Relaxed structures: V4GaS8

A uniaxial stress strained V4GaS8 along [001]. Positive strain is tensile. The atoms and the rest of the lattice relaxed, so that the only stress is the imposed one.

V4GaS8 (F-43m), spin-polarized, relaxed in PBE (VASP):
{"group": "F-43m", "cell": {"a": 9.727}, "sites": [["Ga", "4a", 0, 0, 0], ["S", "16e", 0.1286, 0.1286, 0.6286], ["S", "16e", 0.1367, 0.1367, 0.1367], ["V", "16e", 0.1061, 0.1061, 0.3939]]}

V4GaS8 (F-43m), -1.2% uniaxial strain along [001], spin-polarized, relaxed in PBE (VASP):
{"group": "I-4m2", "cell": {"a": 6.902, "c": 9.611}, "sites": [["Ga", "2d", 0, 0.5, 0.75], ["S", "8i", 0, 0.2253, 0.8853], ["S", "8i", 0, 0.2441, 0.3808], ["V", "8i", 0, 0.2883, 0.1434]]}

V4GaS8 (F-43m), +1.2% uniaxial strain along [001], spin-polarized, relaxed in PBE (VASP):
{"group": "I-4m2", "cell": {"a": 6.856, "c": 9.844}, "sites": [["Ga", "2d", 0, 0.5, 0.75], ["S", "8i", 0, 0.2279, 0.8879], ["S", "8i", 0, 0.2415, 0.3766], ["V", "8i", 0, 0.2873, 0.1445]]}

V4GaS8 (F-43m), +2.4% uniaxial strain along [001], spin-polarized, relaxed in PBE (VASP):
{"group": "I-4m2", "cell": {"a": 6.835, "c": 9.961}, "sites": [["Ga", "2d", 0, 0.5, 0.75], ["S", "8i", 0, 0.229, 0.8889], ["S", "8i", 0, 0.2404, 0.3747], ["V", "8i", 0, 0.2867, 0.1451]]}

V4GaS8 (F-43m), +2.4% uniaxial strain along [001], other dimensions held, spin-polarized, relaxed in PBE (VASP):
{"group": "I-4m2", "cell": {"a": 6.879, "c": 9.961}, "sites": [["Ga", "2d", 0, 0.5, 0.75], ["S", "8i", 0, 0.2285, 0.8883], ["S", "8i", 0, 0.2424, 0.3747], ["V", "8i", 0, 0.2869, 0.1449]]}
